Relaxed structures: AlSb

Films of AlSb with (110) faces were cut to different thicknesses. Each has the bulk's composition, and bare surfaces. The in-plane lattice was held at the bulk's, and all atoms relaxed.

The (110) surface of AlSb (F-43m), 13.2 Å film, relaxed in r2SCAN (VASP):
12
Lattice="6.1837 0 0 0 4.3725 0 0 0 24.0165" pbc="T T F"
Sb 1.459 0 6.281
Al 2.72 2.186 7.093
Al 0.137 0 8.622
Sb 4.767 2.186 8.767
Sb 1.636 0 10.869
Al 3.194 2.186 10.957
Al 0.103 0 13.06
Sb 4.728 2.186 13.148
Sb 1.675 0 15.25
Al 3.228 2.186 15.394
Al 5.812 0 16.924
Sb 4.551 2.186 17.736
